Computed properties of Hf2TaNbC4 (Imma)

Hf2TaNbC4 was built from Hf2TaNbC4 (P2/m; itself made from TaC by substitution) by rearranging the Hf and Ta atoms into a pattern of space group Imma.

Method
The geometry is from PBEsol (VASP, 520 eV cutoff) under symmetry constraints. Values from the machine-learned potential PET-MAD-S 1.6 follow a separate relaxation.

Computing times, on virtual CPUs of a shared server
Method | k-points | One run
PBEsol (VASP) | 6×6×6 | 3 min on 4 CPUs
PET-MAD-S 1.6 | n/a | under 1 s on 1 CPU
One run is the wall time to compute the 16-atom cell from scratch, at fixed geometry with those k-points, plus any analysis of its bands, orbitals and charges, which differs between methods.

The density of states is a broadened average over interpolated bands, and can be 20% or more from the value at the Fermi level itself. The formation energy's elemental references include diamond-cubic C. The k-mesh alone can make changes of about 3% in the density of states, so its trend here is hardly resolved.

Structure
The crystal is orthorhombic (Imma). Its primitive cell in POSCAR format:
Hf2TaNbC4
1.0
0 6.3826 0
1.8403 -3.1913 -5.223
-5.5377 -3.1913 0.0122
C Nb Hf Ta
8 2 4 2
Direct
0.5062 0.7539 0.2585
0.0062 0.7539 0.2585
0.5062 0.2585 0.7539
0.0062 0.2585 0.7539
0.5016 0.7516 0.7516
0.0009 0.7509 0.7509
0.0115 0.2615 0.2615
0.5108 0.2608 0.2608
0.5062 0.5062 0.5062
0.0062 0.5062 0.5062
0.0062 0.0062 0.0062
0.5062 0.0062 0.0062
0.0062 0.5062 0.0062
0.0062 0.0062 0.5062
0.5062 0.5062 0.0062
0.5062 0.0062 0.5062

Properties
Property | PBEsol | PET-MAD-S 1.6
Formation energy (eV/atom) | −0.867 | −0.934
Volume per atom (Å³) | 11.53 | 11.71
Bulk modulus (GPa) | n/a | 250
Density of states within 0.4 eV of E_F (states/eV per atom) | 0.28 | n/a

It has no band gap in PBEsol.

Stability
At 0 K, PET-MAD-S 1.6 finds no imaginary vibration at the zone centre. In PBEsol another ordering, of space group Imma, lies 12 meV/atom lower.